Computed properties of Li2YLuS4 (I-4m2)

This crystal was derived from LiLuS2 (I41/amd) by replacing 50% of the Lu by Y in an ordered pattern.

The geometry is from PBEsol (VASP, 520 eV cutoff) under symmetry constraints. Values from the hybrid HSE06 (VASP), the machine-learned potential PET-OMAD-S and r2SCAN (GPAW) follow a separate relaxation.

Computing times, on virtual CPUs of a shared Intel Xeon server
Method | k-points | One run
PBEsol (VASP) | 6×6×6 | not given
r2SCAN (GPAW) | 6×6×6 | 7.4 min on 4 CPUs
MS0 (VASP) | 6×6×6 | not given
TPSSh (VASP) | 3×3×3 | not given
HSE06 (VASP) | 3×3×3 | not given
PET-OMAD-S | n/a | under 1 s on 1 CPU
One run is the wall time to compute the 8-atom cell from scratch, at fixed geometry with those k-points, plus any analysis of its bands, orbitals and charges, which differs between methods. Semilocal runs correct the energies, forces and stresses of TPSSh (VASP) and HSE06 (VASP) for a coarse k-mesh, and a single run's time leaves them out.

The formation energy's elemental references include the S8 molecule. The HSE06 k-mesh is coarse, which can put its gap about 0.05 eV off.

The crystal is tetragonal (I-4m2). Its primitive cell in POSCAR format:
Li2YLuS4
1.0
-2.6648 2.6648 5.4414
2.6648 -2.6648 5.4414
2.6648 2.6648 -5.4414
Li S Y Lu
2 4 1 1
Direct
0.25 0.75 0.5
0.5 0.5 0
0.7521 0.7521 0
0.9926 0.4926 0.5
0.5074 0.0074 0.5
0.2479 0.2479 0
0 0 0
0.75 0.25 0.5

Li has 6 S at 2.66 to 2.80 Å; Y has 6 S at 2.67 to 2.70 Å; Lu has 6 S at 2.64 to 2.66 Å.

Property | PBEsol | HSE06 | PET-OMAD-S | r2SCAN
Band gap (eV) | 1.76 | 2.96 | n/a | 2.41
Formation energy (eV/atom) | −1.879 | −2.020 | −1.817 | −2.130
Volume per atom (Å³) | 19.32 | 20.00 | 19.30 | 20.04
Bulk modulus (GPa) | 61 | n/a | 57 | 60
Harmonic-mean electron mass (m_e) | 0.351 | 0.362 | n/a | 0.380
Harmonic-mean hole mass (m_e) | 0.53 | 0.57 | n/a | 0.59
Shear modulus (GPa) | 41 | n/a | 35 | 42
Debye temperature from elasticity (K) | 377 | n/a | 347 | 382

In PBEsol the gap is direct; the valence edge is mainly S p; the conduction edge is mainly Y d and Lu d.

At 0 K, PBEsol finds no imaginary vibration at the zone centre.